Relaxed structures: Al2TaNbO8

Biaxial strain was applied to Al2TaNbO8 in the (001) plane. Positive strain is tensile. Indices refer to the conventional cell of the ordered crystal (Cm). The atoms and the rest of the lattice relaxed, so that the only stress is the imposed one.

Al2TaNbO8 (Cm), -1% biaxial strain in the (001) plane, relaxed in PBE (VASP):
{"group": "Cm", "cell": {"a": 16.017, "b": 3.577, "c": 5.097, "beta": 90.04}, "sites": [["Al", "2a", 0.2435, 0, 0.5072], ["Al", "2a", 0.2561, 0.5, 0.0049], ["Nb", "2a", 0.0867, 0.5, 0.7336], ["O", "2a", 0.0137, 0.5, 0.3951], ["O", "2a", 0.1274, 0, 0.6084], ["O", "2a", 0.1445, 0.5, 0.0512], ["O", "2a", 0.2395, 0.5, 0.6401], ["O", "2a", 0.261, 0, 0.1392], ["O", "2a", 0.3551, 0, 0.5528], ["O", "2a", 0.3732, 0.5, 0.1074], ["O", "2a", 0.4867, 0, 0.8948], ["Ta", "2a", 0.4128, 0, 0.2321]]}

Al2TaNbO8 (Cm), -2% biaxial strain in the (001) plane, relaxed in PBE (VASP):
{"group": "Cm", "cell": {"a": 15.855, "b": 3.541, "c": 5.17, "beta": 90.04}, "sites": [["Al", "2a", 0.2451, 0, 0.9907], ["Al", "2a", 0.2553, 0.5, 0.4885], ["Nb", "2a", 0.4143, 0, 0.268], ["O", "2a", 0.0154, 0.5, 0.1102], ["O", "2a", 0.1269, 0, 0.8946], ["O", "2a", 0.143, 0.5, 0.4515], ["O", "2a", 0.2402, 0.5, 0.8526], ["O", "2a", 0.2594, 0, 0.3514], ["O", "2a", 0.3575, 0, 0.9529], ["O", "2a", 0.3726, 0.5, 0.3935], ["O", "2a", 0.4841, 0, 0.6098], ["Ta", "2a", 0.0862, 0.5, 0.7694]]}

Al2TaNbO8 (Cm), -3% biaxial strain in the (001) plane, relaxed in PBE (VASP):
{"group": "Cm", "cell": {"a": 15.693, "b": 3.505, "c": 5.251, "beta": 90.03}, "sites": [["Al", "2a", 0.2464, 0, 0.9856], ["Al", "2a", 0.254, 0.5, 0.4835], ["Nb", "2a", 0.4154, 0, 0.2699], ["O", "2a", 0.0176, 0.5, 0.1153], ["O", "2a", 0.127, 0, 0.8967], ["O", "2a", 0.1409, 0.5, 0.4569], ["O", "2a", 0.2417, 0.5, 0.8435], ["O", "2a", 0.2579, 0, 0.342], ["O", "2a", 0.3597, 0, 0.9581], ["O", "2a", 0.3725, 0.5, 0.3955], ["O", "2a", 0.4819, 0, 0.6148], ["Ta", "2a", 0.085, 0.5, 0.7713]]}

Al2TaNbO8 (Cm), -3% biaxial strain in the (001) plane, other dimensions held, relaxed in PBE (VASP):
{"group": "Cm", "cell": {"a": 15.693, "b": 3.505, "c": 5.033, "beta": 90.04}, "sites": [["Al", "2a", 0.2441, 0, 0.9945], ["Al", "2a", 0.2564, 0.5, 0.4926], ["Nb", "2a", 0.4135, 0, 0.2663], ["O", "2a", 0.016, 0.5, 0.1096], ["O", "2a", 0.1267, 0, 0.8984], ["O", "2a", 0.1437, 0.5, 0.4391], ["O", "2a", 0.2389, 0.5, 0.8595], ["O", "2a", 0.2608, 0, 0.359], ["O", "2a", 0.3568, 0, 0.9406], ["O", "2a", 0.3729, 0.5, 0.397], ["O", "2a", 0.4834, 0, 0.6091], ["Ta", "2a", 0.0869, 0.5, 0.7676]]}
